Relaxed structures: In4Al3Sb7

Biaxial strain was applied to In4Al3Sb7 in the (0001) plane. Positive strain is tensile. Indices refer to the conventional cell of the ordered crystal (R3m). On the cubic axes of the simpler crystal in which Al and In aren't told apart, (0001) is of the type {111}. The atoms and the rest of the lattice relaxed, so that the only stress is the imposed one.

In4Al3Sb7 (R3m), relaxed in HSE06 (VASP):
{"group": "R3m", "cell": {"a": 4.514, "c": 77.456}, "sites": [["Al", "3a", 0, 0, 0.1418], ["Al", "3a", 0, 0, 0.4299], ["Al", "3a", 0, 0, 0.8537], ["In", "3a", 0, 0, 0.2837], ["In", "3a", 0, 0, 0.5675], ["In", "3a", 0, 0, 0.7159], ["In", "3a", 0, 0, 0.9998], ["Sb", "3a", 0, 0, 0.1072], ["Sb", "3a", 0, 0, 0.2472], ["Sb", "3a", 0, 0, 0.3955], ["Sb", "3a", 0, 0, 0.5309], ["Sb", "3a", 0, 0, 0.6794], ["Sb", "3a", 0, 0, 0.8191], ["Sb", "3a", 0, 0, 0.9633]]}

In4Al3Sb7 (R3m), relaxed in PBEsol (VASP):
{"group": "R3m", "cell": {"a": 4.503, "c": 77.249}, "sites": [["Al", "3a", 0, 0, 0.1462], ["Al", "3a", 0, 0, 0.5701], ["Al", "3a", 0, 0, 0.8582], ["In", "3a", 0, 0, 0.0003], ["In", "3a", 0, 0, 0.2842], ["In", "3a", 0, 0, 0.4324], ["In", "3a", 0, 0, 0.7163], ["Sb", "3a", 0, 0, 0.0367], ["Sb", "3a", 0, 0, 0.1809], ["Sb", "3a", 0, 0, 0.3206], ["Sb", "3a", 0, 0, 0.469], ["Sb", "3a", 0, 0, 0.6046], ["Sb", "3a", 0, 0, 0.7527], ["Sb", "3a", 0, 0, 0.8928]]}

In4Al3Sb7 (R3m), relaxed in r2SCAN (VASP):
{"group": "R3m", "cell": {"a": 4.521, "c": 77.641}, "sites": [["Al", "3a", 0, 0, 0.1463], ["Al", "3a", 0, 0, 0.5701], ["Al", "3a", 0, 0, 0.8582], ["In", "3a", 0, 0, 0.0002], ["In", "3a", 0, 0, 0.2842], ["In", "3a", 0, 0, 0.4325], ["In", "3a", 0, 0, 0.7164], ["Sb", "3a", 0, 0, 0.0367], ["Sb", "3a", 0, 0, 0.1809], ["Sb", "3a", 0, 0, 0.3206], ["Sb", "3a", 0, 0, 0.4691], ["Sb", "3a", 0, 0, 0.6045], ["Sb", "3a", 0, 0, 0.7528], ["Sb", "3a", 0, 0, 0.8928]]}

In4Al3Sb7 (R3m), -1.5% biaxial strain in the (0001) plane, relaxed in HSE06 (VASP):
{"group": "R3m", "cell": {"a": 4.446, "c": 78.093}, "sites": [["Al", "3a", 0, 0, 0.1417], ["Al", "3a", 0, 0, 0.4299], ["Al", "3a", 0, 0, 0.8536], ["In", "3a", 0, 0, 0.2834], ["In", "3a", 0, 0, 0.5673], ["In", "3a", 0, 0, 0.7157], ["In", "3a", 0, 0, 0.9996], ["Sb", "3a", 0, 0, 0.1074], ["Sb", "3a", 0, 0, 0.2474], ["Sb", "3a", 0, 0, 0.3958], ["Sb", "3a", 0, 0, 0.531], ["Sb", "3a", 0, 0, 0.6796], ["Sb", "3a", 0, 0, 0.8193], ["Sb", "3a", 0, 0, 0.9635]]}

In4Al3Sb7 (R3m), -1.5% biaxial strain in the (0001) plane, relaxed in PBEsol (VASP):
{"group": "R3m", "cell": {"a": 4.436, "c": 77.948}, "sites": [["Al", "3a", 0, 0, 0.1463], ["Al", "3a", 0, 0, 0.5702], ["Al", "3a", 0, 0, 0.8583], ["In", "3a", 0, 0, 0.0005], ["In", "3a", 0, 0, 0.2844], ["In", "3a", 0, 0, 0.4327], ["In", "3a", 0, 0, 0.7166], ["Sb", "3a", 0, 0, 0.0365], ["Sb", "3a", 0, 0, 0.1807], ["Sb", "3a", 0, 0, 0.3204], ["Sb", "3a", 0, 0, 0.4688], ["Sb", "3a", 0, 0, 0.6043], ["Sb", "3a", 0, 0, 0.7526], ["Sb", "3a", 0, 0, 0.8926]]}

In4Al3Sb7 (R3m), -1.5% biaxial strain in the (0001) plane, relaxed in r2SCAN (VASP):
{"group": "R3m", "cell": {"a": 4.453, "c": 78.29}, "sites": [["Al", "3a", 0, 0, 0.1417], ["Al", "3a", 0, 0, 0.4299], ["Al", "3a", 0, 0, 0.8536], ["In", "3a", 0, 0, 0.2834], ["In", "3a", 0, 0, 0.5672], ["In", "3a", 0, 0, 0.7157], ["In", "3a", 0, 0, 0.9996], ["Sb", "3a", 0, 0, 0.1074], ["Sb", "3a", 0, 0, 0.2474], ["Sb", "3a", 0, 0, 0.3958], ["Sb", "3a", 0, 0, 0.531], ["Sb", "3a", 0, 0, 0.6797], ["Sb", "3a", 0, 0, 0.8193], ["Sb", "3a", 0, 0, 0.9635]]}

In4Al3Sb7 (R3m), +1.5% biaxial strain in the (0001) plane, relaxed in HSE06 (VASP):
{"group": "R3m", "cell": {"a": 4.582, "c": 76.855}, "sites": [["Al", "3a", 0, 0, 0.1461], ["Al", "3a", 0, 0, 0.57], ["Al", "3a", 0, 0, 0.8581], ["In", "3a", 0, 0, 0], ["In", "3a", 0, 0, 0.284], ["In", "3a", 0, 0, 0.4322], ["In", "3a", 0, 0, 0.7161], ["Sb", "3a", 0, 0, 0.0368], ["Sb", "3a", 0, 0, 0.181], ["Sb", "3a", 0, 0, 0.3208], ["Sb", "3a", 0, 0, 0.4691], ["Sb", "3a", 0, 0, 0.6047], ["Sb", "3a", 0, 0, 0.7529], ["Sb", "3a", 0, 0, 0.893]]}

In4Al3Sb7 (R3m), +1.5% biaxial strain in the (0001) plane, relaxed in PBEsol (VASP):
{"group": "R3m", "cell": {"a": 4.571, "c": 76.58}, "sites": [["Al", "3a", 0, 0, 0.142], ["Al", "3a", 0, 0, 0.43], ["Al", "3a", 0, 0, 0.854], ["In", "3a", 0, 0, 0.2839], ["In", "3a", 0, 0, 0.5678], ["In", "3a", 0, 0, 0.7159], ["In", "3a", 0, 0, 0.9999], ["Sb", "3a", 0, 0, 0.107], ["Sb", "3a", 0, 0, 0.2471], ["Sb", "3a", 0, 0, 0.3952], ["Sb", "3a", 0, 0, 0.5309], ["Sb", "3a", 0, 0, 0.6792], ["Sb", "3a", 0, 0, 0.819], ["Sb", "3a", 0, 0, 0.9631]]}

In4Al3Sb7 (R3m), +1.5% biaxial strain in the (0001) plane, relaxed in r2SCAN (VASP):
{"group": "R3m", "cell": {"a": 4.589, "c": 77.026}, "sites": [["Al", "3a", 0, 0, 0.1461], ["Al", "3a", 0, 0, 0.57], ["Al", "3a", 0, 0, 0.8581], ["In", "3a", 0, 0, 0], ["In", "3a", 0, 0, 0.284], ["In", "3a", 0, 0, 0.4322], ["In", "3a", 0, 0, 0.7161], ["Sb", "3a", 0, 0, 0.0368], ["Sb", "3a", 0, 0, 0.181], ["Sb", "3a", 0, 0, 0.3208], ["Sb", "3a", 0, 0, 0.4692], ["Sb", "3a", 0, 0, 0.6047], ["Sb", "3a", 0, 0, 0.7529], ["Sb", "3a", 0, 0, 0.893]]}

In4Al3Sb7 (R3m), +3% biaxial strain in the (0001) plane, relaxed in HSE06 (VASP):
{"group": "R3m", "cell": {"a": 4.649, "c": 76.297}, "sites": [["Al", "3a", 0, 0, 0.142], ["Al", "3a", 0, 0, 0.43], ["Al", "3a", 0, 0, 0.854], ["In", "3a", 0, 0, 0.0001], ["In", "3a", 0, 0, 0.2841], ["In", "3a", 0, 0, 0.5681], ["In", "3a", 0, 0, 0.7161], ["Sb", "3a", 0, 0, 0.1069], ["Sb", "3a", 0, 0, 0.247], ["Sb", "3a", 0, 0, 0.395], ["Sb", "3a", 0, 0, 0.5308], ["Sb", "3a", 0, 0, 0.679], ["Sb", "3a", 0, 0, 0.8189], ["Sb", "3a", 0, 0, 0.963]]}

In4Al3Sb7 (R3m), +3% biaxial strain in the (0001) plane, relaxed in PBEsol (VASP):
{"group": "R3m", "cell": {"a": 4.638, "c": 75.949}, "sites": [["Al", "3a", 0, 0, 0.1421], ["Al", "3a", 0, 0, 0.4301], ["Al", "3a", 0, 0, 0.8541], ["In", "3a", 0, 0, 0.0001], ["In", "3a", 0, 0, 0.2841], ["In", "3a", 0, 0, 0.5681], ["In", "3a", 0, 0, 0.7161], ["Sb", "3a", 0, 0, 0.1068], ["Sb", "3a", 0, 0, 0.247], ["Sb", "3a", 0, 0, 0.395], ["Sb", "3a", 0, 0, 0.5308], ["Sb", "3a", 0, 0, 0.679], ["Sb", "3a", 0, 0, 0.8188], ["Sb", "3a", 0, 0, 0.963]]}

In4Al3Sb7 (R3m), +3% biaxial strain in the (0001) plane, relaxed in r2SCAN (VASP):
{"group": "R3m", "cell": {"a": 4.656, "c": 76.443}, "sites": [["Al", "3a", 0, 0, 0.142], ["Al", "3a", 0, 0, 0.43], ["Al", "3a", 0, 0, 0.854], ["In", "3a", 0, 0, 0.0001], ["In", "3a", 0, 0, 0.2841], ["In", "3a", 0, 0, 0.568], ["In", "3a", 0, 0, 0.7161], ["Sb", "3a", 0, 0, 0.1069], ["Sb", "3a", 0, 0, 0.247], ["Sb", "3a", 0, 0, 0.3951], ["Sb", "3a", 0, 0, 0.5308], ["Sb", "3a", 0, 0, 0.679], ["Sb", "3a", 0, 0, 0.8189], ["Sb", "3a", 0, 0, 0.963]]}

In4Al3Sb7 (R3m), +3% biaxial strain in the (0001) plane, other dimensions held, relaxed in HSE06 (VASP):
{"group": "R3m", "cell": {"a": 4.649, "c": 77.454}, "sites": [["Al", "3a", 0, 0, 0.1419], ["Al", "3a", 0, 0, 0.4299], ["Al", "3a", 0, 0, 0.8539], ["In", "3a", 0, 0, 0], ["In", "3a", 0, 0, 0.284], ["In", "3a", 0, 0, 0.5679], ["In", "3a", 0, 0, 0.716], ["Sb", "3a", 0, 0, 0.107], ["Sb", "3a", 0, 0, 0.2471], ["Sb", "3a", 0, 0, 0.3952], ["Sb", "3a", 0, 0, 0.5309], ["Sb", "3a", 0, 0, 0.6792], ["Sb", "3a", 0, 0, 0.819], ["Sb", "3a", 0, 0, 0.9631]]}

In4Al3Sb7 (R3m), +3% biaxial strain in the (0001) plane, other dimensions held, relaxed in PBEsol (VASP):
{"group": "R3m", "cell": {"a": 4.638, "c": 77.249}, "sites": [["Al", "3a", 0, 0, 0.1419], ["Al", "3a", 0, 0, 0.4299], ["Al", "3a", 0, 0, 0.854], ["In", "3a", 0, 0, 0.284], ["In", "3a", 0, 0, 0.568], ["In", "3a", 0, 0, 0.716], ["In", "3a", 0, 0, 0], ["Sb", "3a", 0, 0, 0.1069], ["Sb", "3a", 0, 0, 0.2471], ["Sb", "3a", 0, 0, 0.3951], ["Sb", "3a", 0, 0, 0.5309], ["Sb", "3a", 0, 0, 0.6791], ["Sb", "3a", 0, 0, 0.819], ["Sb", "3a", 0, 0, 0.9631]]}

In4Al3Sb7 (R3m), +3% biaxial strain in the (0001) plane, other dimensions held, relaxed in r2SCAN (VASP):
{"group": "R3m", "cell": {"a": 4.656, "c": 77.643}, "sites": [["Al", "3a", 0, 0, 0.1419], ["Al", "3a", 0, 0, 0.4299], ["Al", "3a", 0, 0, 0.8539], ["In", "3a", 0, 0, 0], ["In", "3a", 0, 0, 0.284], ["In", "3a", 0, 0, 0.5679], ["In", "3a", 0, 0, 0.716], ["Sb", "3a", 0, 0, 0.107], ["Sb", "3a", 0, 0, 0.2471], ["Sb", "3a", 0, 0, 0.3952], ["Sb", "3a", 0, 0, 0.5309], ["Sb", "3a", 0, 0, 0.6792], ["Sb", "3a", 0, 0, 0.819], ["Sb", "3a", 0, 0, 0.9631]]}
